Relaxed structures: Rh4InSn6

Films of Rh4InSn6 were cut with (001) or (100) faces. Each has the bulk's composition, and bare surfaces. Indices refer to the conventional cell of the ordered crystal (I-42m). The in-plane lattice was held at the bulk's, and all atoms relaxed.

The (100) surface of Rh4InSn6 (I-42m), 10.3 Å film, relaxed in r2SCAN:
33
Lattice="6.8974 0 0 0 9.736 0 0 0 22.359" pbc="T T F"
Rh 4.646 0.641 6.669
Sn 2.397 2.073 6.664
Sn 4.501 7.663 6.664
Rh 2.252 9.095 6.669
Sn 0 4.868 7.527
Sn 0 0 7.636
In 3.449 4.868 7.919
Sn 4.573 1.981 8.886
Sn 2.324 7.755 8.886
Rh 2.111 0.75 9.098
Rh 4.787 8.986 9.098
Rh 5.61 4.148 9.854
Rh 1.288 5.588 9.854
Sn 1.088 2.906 10.033
Sn 5.809 6.83 10.033
In 0 0 11.18
Sn 3.449 0 11.18
Sn 3.449 4.868 11.18
Sn 5.809 2.906 12.326
Sn 1.088 6.83 12.326
Rh 1.288 4.148 12.505
Rh 5.61 5.588 12.505
Rh 4.787 0.75 13.261
Rh 2.111 8.986 13.261
Sn 2.324 1.981 13.473
Sn 4.573 7.755 13.473
In 3.449 4.868 14.44
Sn 0 0 14.723
Sn 0 4.868 14.832
Rh 2.252 0.641 15.69
Sn 4.501 2.073 15.695
Sn 2.397 7.663 15.695
Rh 4.646 9.095 15.69

The (100) surface of Rh4InSn6 (I-42m), 10.3 Å film, relaxed in PBEsol:
33
Lattice="6.8618 0 0 0 9.6874 0 0 0 22.359" pbc="T T F"
Rh 4.594 0.654 6.702
Sn 2.351 2.087 6.698
Sn 4.511 7.601 6.698
Rh 2.268 9.033 6.702
Sn 0 4.844 7.539
Sn 0 0 7.623
In 3.431 4.844 7.959
Sn 4.563 1.984 8.917
Sn 2.299 7.703 8.917
Rh 2.114 0.733 9.093
Rh 4.748 8.955 9.093
Rh 5.599 4.135 9.882
Rh 1.263 5.553 9.882
Sn 1.095 2.878 10.025
Sn 5.766 6.809 10.025
In 0 0 11.18
Sn 3.431 0 11.18
Sn 3.431 4.844 11.18
Sn 5.766 2.878 12.334
Sn 1.095 6.809 12.334
Rh 1.263 4.135 12.477
Rh 5.599 5.553 12.477
Rh 4.748 0.733 13.266
Rh 2.114 8.955 13.266
Sn 2.299 1.984 13.442
Sn 4.563 7.703 13.442
In 3.431 4.844 14.4
Sn 0 0 14.736
Sn 0 4.844 14.82
Rh 2.268 0.654 15.657
Sn 4.511 2.087 15.661
Sn 2.351 7.601 15.661
Rh 4.594 9.033 15.657
